Relaxed structures: MgCd3S3Se

The Mg and Cd atoms of MgCd3S3Se were arranged in different patterns on the sites that they share. All patterns used one cell of 16 atoms with 8 of these sites, and the atoms and the lattice relaxed.

MgCd3S3Se (Fmmm), relaxed in PBEsol (VASP):
{"group": "Fmmm", "cell": {"a": 7.646, "b": 10.866, "c": 15.336}, "sites": [["Cd", "8e", 0.25, 0.25, 0], ["Cd", "8f", 0.25, 0.25, 0.25], ["Cd", "8i", 0, 0, 0.3727], ["Mg", "8i", 0, 0, 0.134], ["S", "8d", 0.25, 0, 0.25], ["S", "16m", 0, 0.2432, 0.1268], ["Se", "8g", 0.2439, 0, 0]]}

MgCd3S3Se (Fmmm), relaxed in r2SCAN (VASP):
{"group": "Fmmm", "cell": {"a": 7.709, "b": 10.962, "c": 15.457}, "sites": [["Cd", "8e", 0.25, 0.25, 0], ["Cd", "8f", 0.25, 0.25, 0.25], ["Cd", "8i", 0, 0, 0.3728], ["Mg", "8i", 0, 0, 0.1337], ["S", "8d", 0.25, 0, 0.25], ["S", "16m", 0, 0.2415, 0.1268], ["Se", "8g", 0.244, 0, 0]]}

MgCd3S3Se (Fmm2), relaxed in PBEsol (VASP):
{"group": "Fmm2", "cell": {"a": 7.655, "b": 10.863, "c": 15.339}, "sites": [["Cd", "4a", 0, 0, 0.2518], ["Cd", "4a", 0, 0, 0.4987], ["Cd", "8b", 0.25, 0.25, 0.1296], ["Cd", "8b", 0.25, 0.25, 0.3701], ["Mg", "4a", 0, 0, 0.0022], ["Mg", "4a", 0, 0, 0.7486], ["S", "8c", 0, 0.2429, 0.7498], ["S", "8d", 0.2432, 0, 0.8735], ["S", "8d", 0.2481, 0, 0.1266], ["Se", "8c", 0, 0.2472, 0.9998]]}

MgCd3S3Se (Fmm2), relaxed in r2SCAN (VASP):
{"group": "Fmm2", "cell": {"a": 7.724, "b": 10.949, "c": 15.464}, "sites": [["Cd", "4a", 0, 0, 0.2517], ["Cd", "4a", 0, 0, 0.4988], ["Cd", "8b", 0.25, 0.25, 0.1295], ["Cd", "8b", 0.25, 0.25, 0.3702], ["Mg", "4a", 0, 0, 0.0021], ["Mg", "4a", 0, 0, 0.749], ["S", "8c", 0, 0.2414, 0.7498], ["S", "8d", 0.2429, 0, 0.8733], ["S", "8d", 0.2482, 0, 0.1266], ["Se", "8c", 0, 0.2457, 0.9998]]}

MgCd3S3Se (Pmm2), relaxed in HSE06 (VASP):
{"group": "Pmm2", "cell": {"a": 3.855, "b": 5.463, "c": 7.733}, "sites": [["Cd", "1b", 0, 0.5, 0.2585], ["Cd", "1c", 0.5, 0, 0.5028], ["Cd", "1c", 0.5, 0, 0.9982], ["Mg", "1b", 0, 0.5, 0.7377], ["S", "1a", 0, 0, 0.254], ["S", "1a", 0, 0, 0.7468], ["S", "1d", 0.5, 0.5, 0.5107], ["Se", "1d", 0.5, 0.5, 0.9913]]}

MgCd3S3Se (Pmm2), relaxed in PBEsol (VASP):
{"group": "Pmm2", "cell": {"a": 3.83, "b": 5.421, "c": 7.669}, "sites": [["Cd", "1b", 0, 0.5, 0.2588], ["Cd", "1c", 0.5, 0, 0.5023], ["Cd", "1c", 0.5, 0, 0.9992], ["Mg", "1b", 0, 0.5, 0.7373], ["S", "1a", 0, 0, 0.2539], ["S", "1a", 0, 0, 0.747], ["S", "1d", 0.5, 0.5, 0.5087], ["Se", "1d", 0.5, 0.5, 0.9928]]}

MgCd3S3Se (Pmm2), relaxed in r2SCAN (VASP):
{"group": "Pmm2", "cell": {"a": 3.859, "b": 5.468, "c": 7.737}, "sites": [["Cd", "1a", 0, 0, 0.5025], ["Cd", "1a", 0, 0, 0.9985], ["Cd", "1d", 0.5, 0.5, 0.2585], ["Mg", "1d", 0.5, 0.5, 0.7377], ["S", "1b", 0, 0.5, 0.5107], ["S", "1c", 0.5, 0, 0.2539], ["S", "1c", 0.5, 0, 0.7468], ["Se", "1b", 0, 0.5, 0.9914]]}
